MgTiGeO5 (Amm2)

The starting structure is that of MgTi2O5 (Cmcm), with half of the Ti replaced by Ge in one ordered arrangement.

PBEsol: plane-wave DFT, gave the structure
HSEsol: hybrid DFT, at the PBEsol geometry
SevenNet-l3i5: machine-learned potential, relaxed for itself
r2SCAN+rVV10: meta-GGA DFT, at the PBEsol geometry

Computing times, on virtual CPUs of a shared Intel Xeon (Granite Rapids) server
Method | k-points | One run
PBEsol | 3×7×7 | 2 min on 1 CPU
r2SCAN+rVV10 | 3×7×7 | 88 s on 1 CPU
HSEsol | 2×4×4 | 3.7 min on 2 CPUs
SevenNet-l3i5 | n/a | 1.9 s on 1 CPU
One run is the wall time to compute the 16-atom cell from scratch, at fixed geometry with those k-points, plus any analysis of its bands, orbitals and charges, which differs between methods.

The HSEsol k-mesh misses a band edge, which was reached by a step of 0.17 eV along the PBEsol bands. In PBEsol, the conduction edge lies off the points of symmetry and was only roughly located, which at times puts the electron mass 10% or more off.

Property | Method and value
Band gap (eV) | PBEsol gives 2.71, HSEsol gives 4.38, r2SCAN+rVV10 gives 3.21
Formation energy (eV/atom) | PBEsol gives −2.504, SevenNet-l3i5 gives −2.414
Volume per atom (Å³) | PBEsol gives 11.05, SevenNet-l3i5 gives 11.41
Bulk modulus (GPa) | PBEsol gives 170, SevenNet-l3i5 gives 159
Harmonic-mean electron mass (m_e) | PBEsol gives 1.027, r2SCAN+rVV10 gives 1.121
Shear modulus (GPa) | PBEsol gives 75, SevenNet-l3i5 gives 67

In PBEsol the gap is indirect; the valence edge is mainly O p; the conduction edge is mainly Ti d.

At 0 K, PBEsol finds no imaginary vibration at the zone centre.

The crystal is orthorhombic, Amm2 (No. 38), with a = 9.882 Å, b = 3.678 Å, c = 9.731 Å. Its sites are O 4c (0.313, 0, 0.314), 4c (0.200, 0, 0.694), 4c (0.364, 0, 0.046), 4c (0.142, 0, 0.951), 2b (1/2, 0, 0.785), 2a (0, 0, 0.208); Mg 2b (1/2, 0, 0.192), 2a (0, 0, 0.806); Ti 4c (0.188, 0, 0.133); Ge 4c (0.318, 0, 0.867). Mg has 6 O at 1.96 to 2.26 Å; Ti has 6 O at 1.84 to 2.15 Å; Ge has 6 O at 1.79 to 2.05 Å.